Crystal record: KYCd2Cl8 (Cm)

The starting structure is that of SrMgF4 (Cmc2_1), with Mg replaced by Cd and Sr replaced by equal parts of K and Y and F replaced by Cl in one ordered arrangement.

Quantum ESPRESSO relaxed the cell in PBEsol, with GBRV 1.5 ultrasoft PBEsol pseudopotentials, cutoffs of 45 Ry for the orbitals and 360 Ry for the density, and Gaussian smearing of 0.02 eV. That geometry also served for the hybrid HSE06@PBE (GPAW). A copy was also relaxed with the machine-learned potential PET-OMAD-S+D3(BJ).

Computing times, on virtual CPUs of a shared server
Method | k-points | One run
PBEsol (Quantum ESPRESSO) | 6×6×4 | 5.8 min on 8 CPUs
TPSS (Quantum ESPRESSO) | 6×6×4 | 6.5 min on 16 CPUs
HSE06@PBE (GPAW) | 3×3×2 | not given
PET-OMAD-S+D3(BJ) | n/a | under 1 s on 1 CPU
One run is the wall time to compute the 12-atom cell from scratch, at fixed geometry with those k-points, plus any analysis of its bands, orbitals and charges, which differs between methods.

A machine-learned potential finds that this structure, once disturbed, distorts and gains at least 54 meV per atom.

The crystal is monoclinic (Cm). Its primitive cell in POSCAR format:
KYCd2Cl8
1.0
9.8168 -2.4441 -0.0593
9.8168 2.4441 -0.0593
-0.0402 0 6.7773
Cl K Y Cd
8 1 1 2
Direct
0.1817 0.1817 0.3097
0.848 0.848 0.7707
0.9684 0.9684 0.4273
0.0429 0.0429 0.9498
0.2201 0.2201 0.8013
0.7897 0.7897 0.3406
0.6124 0.6124 0.5927
0.3791 0.3791 0.1693
0.6551 0.6551 0.0381
0.2976 0.2976 0.5046
0.0832 0.0832 0.5853
0.9217 0.9217 0.0766

At 0 K, PET-OMAD-S+D3(BJ) finds a vibration that is very soft or unstable.

Property | Method and value
Band gap (eV) | PBEsol gives 3.02, HSE06@PBE gives 4.48
Formation energy (eV/atom) | PBEsol gives −1.592, PET-OMAD-S+D3(BJ) gives −1.648
Volume per atom (Å³) | PBEsol gives 27.10, PET-OMAD-S+D3(BJ) gives 25.81

In PBEsol the gap is indirect; the valence edge is mainly Cl p.